Relaxed structures: HfSeTe

Hydrostatic pressure was applied to HfSeTe. The atoms and the lattice relaxed at each pressure.

HfSeTe (P3m1), relaxed in LDA (VASP):
{"group": "P3m1", "cell": {"a": 3.737, "c": 18.929}, "sites": [["Hf", "1a", 0, 0, 0.3318], ["Hf", "1a", 0, 0, 0.6628], ["Hf", "1a", 0, 0, 0.9989], ["Se", "1b", "1/3", "2/3", 0.0806], ["Se", "1c", "2/3", "1/3", 0.5836], ["Se", "1c", "2/3", "1/3", 0.9174], ["Te", "1b", "1/3", "2/3", 0.4285], ["Te", "1b", "1/3", "2/3", 0.7611], ["Te", "1c", "2/3", "1/3", 0.2353]]}

HfSeTe (P3m1), relaxed in BEEF-vdW (VASP):
{"group": "P3m1", "cell": {"a": 3.869, "c": 20.821}, "sites": [["Hf", "1a", 0, 0, 0.3327], ["Hf", "1a", 0, 0, 0.6614], ["Hf", "1a", 0, 0, 0.9998], ["Se", "1b", "1/3", "2/3", 0.0738], ["Se", "1c", "2/3", "1/3", 0.5899], ["Se", "1c", "2/3", "1/3", 0.9259], ["Te", "1b", "1/3", "2/3", 0.4205], ["Te", "1b", "1/3", "2/3", 0.751], ["Te", "1c", "2/3", "1/3", 0.2449]]}

HfSeTe (P3m1), relaxed in r2SCAN+D3(BJ)-ATM+SOC (our DFT code):
{"group": "P3m1", "cell": {"a": 3.852, "c": 19.693}, "sites": [["Hf", "1a", 0, 0, 0.3322], ["Hf", "1a", 0, 0, 0.6626], ["Hf", "1a", 0, 0, 0.999], ["Se", "1b", "1/3", "2/3", 0.076], ["Se", "1c", "2/3", "1/3", 0.5879], ["Se", "1c", "2/3", "1/3", 0.9221], ["Te", "1b", "1/3", "2/3", 0.4235], ["Te", "1b", "1/3", "2/3", 0.7557], ["Te", "1c", "2/3", "1/3", 0.2408]]}

HfSeTe (P3m1), relaxed in sX-LDA (VASP):
{"group": "P3m1", "cell": {"a": 3.756, "c": 19.161}, "sites": [["Hf", "1a", 0, 0, 0.3319], ["Hf", "1a", 0, 0, 0.6621], ["Hf", "1a", 0, 0, 0.9993], ["Se", "1b", "1/3", "2/3", 0.0779], ["Se", "1c", "2/3", "1/3", 0.5864], ["Se", "1c", "2/3", "1/3", 0.9208], ["Te", "1b", "1/3", "2/3", 0.4251], ["Te", "1b", "1/3", "2/3", 0.7576], ["Te", "1c", "2/3", "1/3", 0.2389]]}

HfSeTe (P3m1), at 1.5 GPa, relaxed in r2SCAN+D3(BJ) (our DFT code):
{"group": "P3m1", "cell": {"a": 3.813, "c": 19.046}, "sites": [["Hf", "1a", 0, 0, 0.332], ["Hf", "1a", 0, 0, 0.663], ["Hf", "1a", 0, 0, 0.9988], ["Se", "1b", "1/3", "2/3", 0.0788], ["Se", "1c", "2/3", "1/3", 0.5852], ["Se", "1c", "2/3", "1/3", 0.9188], ["Te", "1b", "1/3", "2/3", 0.4268], ["Te", "1b", "1/3", "2/3", 0.7593], ["Te", "1c", "2/3", "1/3", 0.2374]]}

HfSeTe (P3m1), at 1.5 GPa, relaxed in rVV10 (our DFT code):
{"group": "P3m1", "cell": {"a": 3.843, "c": 19.174}, "sites": [["Hf", "1a", 0, 0, 0.3319], ["Hf", "1a", 0, 0, 0.6631], ["Hf", "1a", 0, 0, 0.9986], ["Se", "1b", "1/3", "2/3", 0.0802], ["Se", "1c", "2/3", "1/3", 0.584], ["Se", "1c", "2/3", "1/3", 0.9173], ["Te", "1b", "1/3", "2/3", 0.4283], ["Te", "1b", "1/3", "2/3", 0.761], ["Te", "1c", "2/3", "1/3", 0.2357]]}

HfSeTe (P3m1), at 1.5 GPa, relaxed in LDA (VASP):
{"group": "P3m1", "cell": {"a": 3.703, "c": 18.532}, "sites": [["Hf", "1a", 0, 0, 0.3318], ["Hf", "1a", 0, 0, 0.6632], ["Hf", "1a", 0, 0, 0.9987], ["Se", "1b", "1/3", "2/3", 0.0827], ["Se", "1c", "2/3", "1/3", 0.5815], ["Se", "1c", "2/3", "1/3", 0.9149], ["Te", "1b", "1/3", "2/3", 0.4307], ["Te", "1b", "1/3", "2/3", 0.7637], ["Te", "1c", "2/3", "1/3", 0.233]]}

HfSeTe (P3m1), at 1.5 GPa, relaxed in BEEF-vdW (VASP):
{"group": "P3m1", "cell": {"a": 3.82, "c": 19.586}, "sites": [["Hf", "1a", 0, 0, 0.3321], ["Hf", "1a", 0, 0, 0.6629], ["Hf", "1a", 0, 0, 0.9988], ["Se", "1b", "1/3", "2/3", 0.0782], ["Se", "1c", "2/3", "1/3", 0.5858], ["Se", "1c", "2/3", "1/3", 0.9196], ["Te", "1b", "1/3", "2/3", 0.4262], ["Te", "1b", "1/3", "2/3", 0.7585], ["Te", "1c", "2/3", "1/3", 0.2381]]}

HfSeTe (P3m1), at 1.5 GPa, relaxed in r2SCAN+D3(BJ)-ATM+SOC (our DFT code):
{"group": "P3m1", "cell": {"a": 3.813, "c": 19.126}, "sites": [["Hf", "1a", 0, 0, 0.3321], ["Hf", "1a", 0, 0, 0.663], ["Hf", "1a", 0, 0, 0.9987], ["Se", "1b", "1/3", "2/3", 0.0786], ["Se", "1c", "2/3", "1/3", 0.5854], ["Se", "1c", "2/3", "1/3", 0.919], ["Te", "1b", "1/3", "2/3", 0.4266], ["Te", "1b", "1/3", "2/3", 0.759], ["Te", "1c", "2/3", "1/3", 0.2376]]}

HfSeTe (P3m1), at 1.5 GPa, relaxed in HSE06+D3(BJ) (our DFT code):
{"group": "P3m1", "cell": {"a": 3.744, "c": 18.493}, "sites": [["Hf", "1a", 0, 0, 0.3321], ["Hf", "1a", 0, 0, 0.6632], ["Hf", "1a", 0, 0, 0.9986], ["Se", "1b", "1/3", "2/3", 0.0824], ["Se", "1c", "2/3", "1/3", 0.5814], ["Se", "1c", "2/3", "1/3", 0.915], ["Te", "1b", "1/3", "2/3", 0.4306], ["Te", "1b", "1/3", "2/3", 0.7629], ["Te", "1c", "2/3", "1/3", 0.2337]]}

HfSeTe (P3m1), at 1.5 GPa, relaxed in sX-LDA (VASP):
{"group": "P3m1", "cell": {"a": 3.713, "c": 18.73}, "sites": [["Hf", "1a", 0, 0, 0.3319], ["Hf", "1a", 0, 0, 0.6628], ["Hf", "1a", 0, 0, 0.9988], ["Se", "1b", "1/3", "2/3", 0.0799], ["Se", "1c", "2/3", "1/3", 0.5843], ["Se", "1c", "2/3", "1/3", 0.9177], ["Te", "1b", "1/3", "2/3", 0.4282], ["Te", "1b", "1/3", "2/3", 0.7607], ["Te", "1c", "2/3", "1/3", 0.2358]]}

HfSeTe (P3m1), at 3 GPa, relaxed in r2SCAN+D3(BJ) (our DFT code):
{"group": "P3m1", "cell": {"a": 3.776, "c": 18.745}, "sites": [["Hf", "1a", 0, 0, 0.332], ["Hf", "1a", 0, 0, 0.6631], ["Hf", "1a", 0, 0, 0.9987], ["Se", "1b", "1/3", "2/3", 0.0805], ["Se", "1c", "2/3", "1/3", 0.5835], ["Se", "1c", "2/3", "1/3", 0.9169], ["Te", "1b", "1/3", "2/3", 0.4287], ["Te", "1b", "1/3", "2/3", 0.7614], ["Te", "1c", "2/3", "1/3", 0.2353]]}

HfSeTe (P3m1), at 3 GPa, relaxed in rVV10 (our DFT code):
{"group": "P3m1", "cell": {"a": 3.808, "c": 18.892}, "sites": [["Hf", "1a", 0, 0, 0.3319], ["Hf", "1a", 0, 0, 0.6633], ["Hf", "1a", 0, 0, 0.9985], ["Se", "1b", "1/3", "2/3", 0.0817], ["Se", "1c", "2/3", "1/3", 0.5824], ["Se", "1c", "2/3", "1/3", 0.9156], ["Te", "1b", "1/3", "2/3", 0.43], ["Te", "1b", "1/3", "2/3", 0.7627], ["Te", "1c", "2/3", "1/3", 0.2339]]}

HfSeTe (P3m1), at 3 GPa, relaxed in LDA (VASP):
{"group": "P3m1", "cell": {"a": 3.672, "c": 18.295}, "sites": [["Hf", "1a", 0, 0, 0.3317], ["Hf", "1a", 0, 0, 0.6634], ["Hf", "1a", 0, 0, 0.9987], ["Se", "1b", "1/3", "2/3", 0.0841], ["Se", "1c", "2/3", "1/3", 0.5799], ["Se", "1c", "2/3", "1/3", 0.9133], ["Te", "1b", "1/3", "2/3", 0.4321], ["Te", "1b", "1/3", "2/3", 0.7654], ["Te", "1c", "2/3", "1/3", 0.2314]]}

HfSeTe (P3m1), at 3 GPa, relaxed in BEEF-vdW (VASP):
{"group": "P3m1", "cell": {"a": 3.784, "c": 19.173}, "sites": [["Hf", "1a", 0, 0, 0.332], ["Hf", "1a", 0, 0, 0.6631], ["Hf", "1a", 0, 0, 0.9986], ["Se", "1b", "1/3", "2/3", 0.0802], ["Se", "1c", "2/3", "1/3", 0.5838], ["Se", "1c", "2/3", "1/3", 0.9173], ["Te", "1b", "1/3", "2/3", 0.4284], ["Te", "1b", "1/3", "2/3", 0.7609], ["Te", "1c", "2/3", "1/3", 0.2356]]}

HfSeTe (P3m1), at 3 GPa, relaxed in r2SCAN+D3(BJ)-ATM+SOC (our DFT code):
{"group": "P3m1", "cell": {"a": 3.779, "c": 18.788}, "sites": [["Hf", "1a", 0, 0, 0.332], ["Hf", "1a", 0, 0, 0.6632], ["Hf", "1a", 0, 0, 0.9986], ["Se", "1b", "1/3", "2/3", 0.0803], ["Se", "1c", "2/3", "1/3", 0.5836], ["Se", "1c", "2/3", "1/3", 0.9171], ["Te", "1b", "1/3", "2/3", 0.4286], ["Te", "1b", "1/3", "2/3", 0.7611], ["Te", "1c", "2/3", "1/3", 0.2355]]}

HfSeTe (P3m1), at 3 GPa, relaxed in HSE06+D3(BJ) (our DFT code):
{"group": "P3m1", "cell": {"a": 3.706, "c": 18.305}, "sites": [["Hf", "1a", 0, 0, 0.332], ["Hf", "1a", 0, 0, 0.6633], ["Hf", "1a", 0, 0, 0.9986], ["Se", "1b", "1/3", "2/3", 0.0838], ["Se", "1c", "2/3", "1/3", 0.5801], ["Se", "1c", "2/3", "1/3", 0.9135], ["Te", "1b", "1/3", "2/3", 0.4321], ["Te", "1b", "1/3", "2/3", 0.7645], ["Te", "1c", "2/3", "1/3", 0.2321]]}

HfSeTe (P3m1), at 3 GPa, relaxed in sX-LDA (VASP):
{"group": "P3m1", "cell": {"a": 3.684, "c": 18.45}, "sites": [["Hf", "1a", 0, 0, 0.3319], ["Hf", "1a", 0, 0, 0.663], ["Hf", "1a", 0, 0, 0.9986], ["Se", "1b", "1/3", "2/3", 0.0814], ["Se", "1c", "2/3", "1/3", 0.5828], ["Se", "1c", "2/3", "1/3", 0.916], ["Te", "1b", "1/3", "2/3", 0.4299], ["Te", "1b", "1/3", "2/3", 0.7625], ["Te", "1c", "2/3", "1/3", 0.234]]}

HfSeTe (P3m1), at 6 GPa, relaxed in r2SCAN+D3(BJ) (our DFT code):
{"group": "P3m1", "cell": {"a": 3.715, "c": 18.34}, "sites": [["Hf", "1a", 0, 0, 0.3319], ["Hf", "1a", 0, 0, 0.6634], ["Hf", "1a", 0, 0, 0.9985], ["Se", "1b", "1/3", "2/3", 0.0829], ["Se", "1c", "2/3", "1/3", 0.581], ["Se", "1c", "2/3", "1/3", 0.9142], ["Te", "1b", "1/3", "2/3", 0.4314], ["Te", "1b", "1/3", "2/3", 0.7642], ["Te", "1c", "2/3", "1/3", 0.2325]]}

HfSeTe (P3m1), at 6 GPa, relaxed in rVV10 (our DFT code):
{"group": "P3m1", "cell": {"a": 3.749, "c": 18.492}, "sites": [["Hf", "1a", 0, 0, 0.3318], ["Hf", "1a", 0, 0, 0.6635], ["Hf", "1a", 0, 0, 0.9985], ["Se", "1b", "1/3", "2/3", 0.084], ["Se", "1c", "2/3", "1/3", 0.58], ["Se", "1c", "2/3", "1/3", 0.9131], ["Te", "1b", "1/3", "2/3", 0.4323], ["Te", "1b", "1/3", "2/3", 0.7652], ["Te", "1c", "2/3", "1/3", 0.2315]]}

HfSeTe (P3m1), at 6 GPa, relaxed in LDA (VASP):
{"group": "P3m1", "cell": {"a": 3.614, "c": 18.019}, "sites": [["Hf", "1a", 0, 0, 0.3316], ["Hf", "1a", 0, 0, 0.6636], ["Hf", "1a", 0, 0, 0.9986], ["Se", "1b", "1/3", "2/3", 0.0863], ["Se", "1c", "2/3", "1/3", 0.5777], ["Se", "1c", "2/3", "1/3", 0.9111], ["Te", "1b", "1/3", "2/3", 0.4341], ["Te", "1b", "1/3", "2/3", 0.7678], ["Te", "1c", "2/3", "1/3", 0.2292]]}

HfSeTe (P3m1), at 6 GPa, relaxed in BEEF-vdW (VASP):
{"group": "P3m1", "cell": {"a": 3.725, "c": 18.669}, "sites": [["Hf", "1a", 0, 0, 0.3319], ["Hf", "1a", 0, 0, 0.6634], ["Hf", "1a", 0, 0, 0.9986], ["Se", "1b", "1/3", "2/3", 0.0829], ["Se", "1c", "2/3", "1/3", 0.581], ["Se", "1c", "2/3", "1/3", 0.9143], ["Te", "1b", "1/3", "2/3", 0.4312], ["Te", "1b", "1/3", "2/3", 0.764], ["Te", "1c", "2/3", "1/3", 0.2327]]}

HfSeTe (P3m1), at 6 GPa, relaxed in r2SCAN+D3(BJ)-ATM+SOC (our DFT code):
{"group": "P3m1", "cell": {"a": 3.722, "c": 18.351}, "sites": [["Hf", "1a", 0, 0, 0.3319], ["Hf", "1a", 0, 0, 0.6634], ["Hf", "1a", 0, 0, 0.9985], ["Se", "1b", "1/3", "2/3", 0.0828], ["Se", "1c", "2/3", "1/3", 0.5811], ["Se", "1c", "2/3", "1/3", 0.9144], ["Te", "1b", "1/3", "2/3", 0.4312], ["Te", "1b", "1/3", "2/3", 0.7638], ["Te", "1c", "2/3", "1/3", 0.2328]]}

HfSeTe (P3m1), at 6 GPa, relaxed in HSE06+D3(BJ) (our DFT code):
{"group": "P3m1", "cell": {"a": 3.65, "c": 17.989}, "sites": [["Hf", "1a", 0, 0, 0.332], ["Hf", "1a", 0, 0, 0.6636], ["Hf", "1a", 0, 0, 0.9985], ["Se", "1b", "1/3", "2/3", 0.0859], ["Se", "1c", "2/3", "1/3", 0.578], ["Se", "1c", "2/3", "1/3", 0.9113], ["Te", "1b", "1/3", "2/3", 0.4341], ["Te", "1b", "1/3", "2/3", 0.7667], ["Te", "1c", "2/3", "1/3", 0.2299]]}

HfSeTe (P3m1), at 6 GPa, relaxed in sX-LDA (VASP):
{"group": "P3m1", "cell": {"a": 3.634, "c": 18.036}, "sites": [["Hf", "1a", 0, 0, 0.3318], ["Hf", "1a", 0, 0, 0.6633], ["Hf", "1a", 0, 0, 0.9985], ["Se", "1b", "1/3", "2/3", 0.0838], ["Se", "1c", "2/3", "1/3", 0.5803], ["Se", "1c", "2/3", "1/3", 0.9133], ["Te", "1b", "1/3", "2/3", 0.4323], ["Te", "1b", "1/3", "2/3", 0.7652], ["Te", "1c", "2/3", "1/3", 0.2314]]}
